Magnetic moments of EuPrCoGa7 (P4mm)

The starting structure is that of Pr2NiGa7 (P4mm), with the Pr on one of its sites replaced by Eu, and Ni replaced by Co.

VASP relaxed the atoms and the lattice in PBE+U, with PBE PAW potentials (Co, Ga_d, Pr_3, Eu), a 520 eV cutoff, Gaussian smearing of 0.1 eV, U = 6 eV on Eu f and 5×5×3 k-points along the computed cell's own vectors. The spins are collinear and spin–orbit coupling is left out, so no moment has an orbital part. An atom's moment is the part within a sphere round it, so the atoms' moments needn't add up to the cell's. In a test, a search of spin orders like the one below ended with antiparallel spins for three in four known antiferromagnets, and with parallel ones for seven in eight ferromagnets.

Computing times, on virtual CPUs of a shared Intel Xeon server
Method | k-points | Work | Runs | Total CPU time
PBE+U (VASP) | 5×5×3 | 1 cell of 20 atoms, relaxed | 9 | 16 h
A total includes any relaxation, mostly from another method's geometry, and further runs for band edges, spin states, other properties or references, whose cells and meshes can differ.

The 4f electrons of Pr are frozen in the core, as in Pr³⁺, so no computed moment includes theirs. By Hund's rules the free ion has 3.2 μB, from spin and orbit together, and a crystal's field can lower that. The PBE+U formation energy is against the pure elements, each relaxed by the same method, and has no fitted corrections. In a test on known compounds, such values lay typically 0.05 eV per atom from measured enthalpies, and over 0.18 in one case of ten. It doesn't show whether the crystal is stable against other compounds.

Property | Method and value
Net spin moment of the 20-atom cell, without the 4f electrons of Pr | PBE+U gives 0.00 μB
Formation energy | PBE+U gives −0.437 eV/atom
Volume | PBE+U gives 19.89 Å³ per atom

In PBE+U the state given has antiparallel spins that cancel, and no gap or one of under 0.1 eV. Its spins started with sizes of 7 μB on Eu. The cell was doubled to hold this order. The crystal was first relaxed from a start with the spin of Eu opposed to those of the 3d metals, and two other patterns of signs were then tried at that geometry. The lower lay 2 meV per atom of Eu below the first state, so it was relaxed in its turn and is the one given. The first had parallel spins, with a net moment of 13.88 μB for this cell. So small a difference leaves the true order open. The relaxation kept the symmetry of the atoms and their starting spins. Any distortions of under 0.02 Å were then averaged out.

The crystal is tetragonal (P4mm). Its 20-atom cell in fractional coordinates:
a, b, c = 6.078, 6.078, 10.767 Å; α, β, γ = 90°, 90°, 90°
Co 0.5 0 0.8666
Co 0 0.5 0.8666
Ga 0.75 0.25 0.7663
Ga 0.75 0.75 0.246
Ga 0.75 0.75 0.7663
Ga 0.75 0.25 0.246
Ga 0 0 0.3872
Ga 0 0 0.617
Ga 0.5 0 0.0877
Ga 0.25 0.75 0.7663
Ga 0.25 0.25 0.246
Ga 0.25 0.25 0.7663
Ga 0.25 0.75 0.246
Ga 0.5 0.5 0.3872
Ga 0.5 0.5 0.617
Ga 0 0.5 0.0877
Pr 0.5 0 0.5178
Pr 0 0.5 0.5178
Eu 0 0 0.999
Eu 0.5 0.5 0.999

Spin moments in μB, without the 4f electrons of Pr, in the same order of atoms:
PBE+U: 0.00 0.00 0.00 0.00 0.00 0.00 0.00 0.01 0.00 0.00 0.00 0.00 0.00 0.00 −0.01 0.00 0.00 0.00 6.71 −6.71